Relaxed structures: BaNb2O6

In BaNb2O6, every Ba atom was replaced by Sr or Pb. Each began in the structure of BaNb2O6, and the atoms and the lattice relaxed within its symmetry.

BaNb2O6 (Pmma), unstable to distortion according to a learned potential, relaxed in GAM (VASP):
{"group": "Pmma", "cell": {"a": 10.721, "b": 3.945, "c": 6.18}, "sites": [["Ba", "2e", 0.25, 0, 0.1951], ["Nb", "4j", 0.0789, 0.5, 0.7167], ["O", "2b", 0, 0.5, 0], ["O", "2f", 0.25, 0.5, 0.8405], ["O", "4i", 0.085, 0, 0.7225], ["O", "4j", 0.1065, 0.5, 0.3996]]}

SrNb2O6 (Pmma), unstable to distortion according to a learned potential, relaxed in PBEsol (VASP):
{"group": "Pmma", "cell": {"a": 10.388, "b": 3.85, "c": 6.029}, "sites": [["Nb", "4j", 0.0818, 0.5, 0.717], ["O", "2b", 0, 0.5, 0], ["O", "2f", 0.25, 0.5, 0.8757], ["O", "4i", 0.0998, 0, 0.7002], ["O", "4j", 0.1077, 0.5, 0.3864], ["Sr", "2e", 0.25, 0, 0.2164]]}

PbNb2O6 (Pmma), unstable to distortion according to a learned potential, relaxed in GAM (VASP):
{"group": "Pmma", "cell": {"a": 10.529, "b": 3.901, "c": 6.453}, "sites": [["Nb", "4j", 0.0721, 0.5, 0.7254], ["O", "2b", 0, 0.5, 0], ["O", "2f", 0.25, 0.5, 0.802], ["O", "4i", 0.0696, 0, 0.7117], ["O", "4j", 0.1123, 0.5, 0.4072], ["Pb", "2e", 0.25, 0, 0.286]]}

PbNb2O6 (Pmma), held on the lattice of BaNb2O6, relaxed in r2SCAN (VASP) (doubtful: two programs disagree under PBEsol):
{"group": "Pmma", "cell": {"a": 10.502, "b": 3.923, "c": 6.162}, "sites": [["Nb", "4j", 0.078, 0.5, 0.7216], ["O", "2b", 0, 0.5, 0], ["O", "2f", 0.25, 0.5, 0.8314], ["O", "4i", 0.0842, 0, 0.6996], ["O", "4j", 0.1112, 0.5, 0.3967], ["Pb", "2e", 0.25, 0, 0.2816]]}

PbNb2O6 (Pmma), held on the lattice of BaNb2O6, relaxed in PBEsol (VASP) (doubtful: two programs disagree under PBEsol):
{"group": "Pmma", "cell": {"a": 10.452, "b": 3.909, "c": 6.123}, "sites": [["Nb", "4j", 0.0787, 0.5, 0.7212], ["O", "2b", 0, 0.5, 0], ["O", "2f", 0.25, 0.5, 0.8361], ["O", "4i", 0.0884, 0, 0.6944], ["O", "4j", 0.1104, 0.5, 0.3941], ["Pb", "2e", 0.25, 0, 0.2906]]}
